Trigonal SbB4P5 from first principles

SbB4P5 was built from GaB4P5 (R3m; itself made from BP by substitution) by replacing Ga by Sb.

How was it computed?
Structure relaxed by r2SCAN in the program VASP. Relaxed separately: PBEsol (VASP) and the machine-learned potential PET-MAD-S 1.6.

Computing times, on virtual CPUs of a shared Intel Xeon server
Method | k-points | One run
r2SCAN (VASP) | 11×11×11 | 3.2 min on 6 CPUs
PBEsol (VASP) | 11×11×11 | 3.3 min on 2 CPUs
MS-B86bl (VASP) | 11×11×11 | 6.2 min on 2 CPUs
HSE06 (VASP) | 10×10×10 | 1.7 h on 16 CPUs
PET-MAD-S 1.6 | n/a | under 1 s on 1 CPU
One run is the wall time to compute the 10-atom cell from scratch, at fixed geometry with those k-points, plus any analysis of its bands, orbitals and charges, which differs between methods. HSE06 (VASP) takes its exact exchange from every second k-point along each axis.

An atom moved by 0.8 Å as the cell relaxed, so its bonds may not be those that it was built with. A machine-learned potential finds that this structure, once disturbed, distorts and gains at least 86 meV per atom. The formation energy's elemental references include orthorhombic P. The density of states is a broadened average over interpolated bands, and can be 20% or more from the value at the Fermi level itself.

What does the calculation predict?
Property | r2SCAN | PBEsol | PET-MAD-S 1.6
Formation energy (eV/atom) | −0.244 | −0.227 | −0.236
Volume per atom (Å³) | 14.16 | 13.85 | 14.27
Density of states at E_F (states/eV per atom) | 0.09 | 0.10 | n/a

It has no band gap in r2SCAN, and the states at the Fermi level are mainly P p and Sb p. It has none in HSE06 either.

What is known of its stability?
At 0 K, PET-MAD-S 1.6 finds almost no stiffness against one strain.

Where are the atoms?
The crystal is trigonal, R3m (No. 160, hexagonal axes), with a = 3.189 Å, c = 48.244 Å. Its sites are B 3a (0, 0, 0.0182), 3a (0, 0, 0.4059), 3a (0, 0, 0.7935), 3a (0, 0, 0.1815); P 3a (0, 0, 0.0591), 3a (0, 0, 0.4467), 3a (0, 0, 0.8343), 3a (0, 0, 0.2216), 3a (0, 0, 0.6715); Sb 3a (0, 0, 0.6176).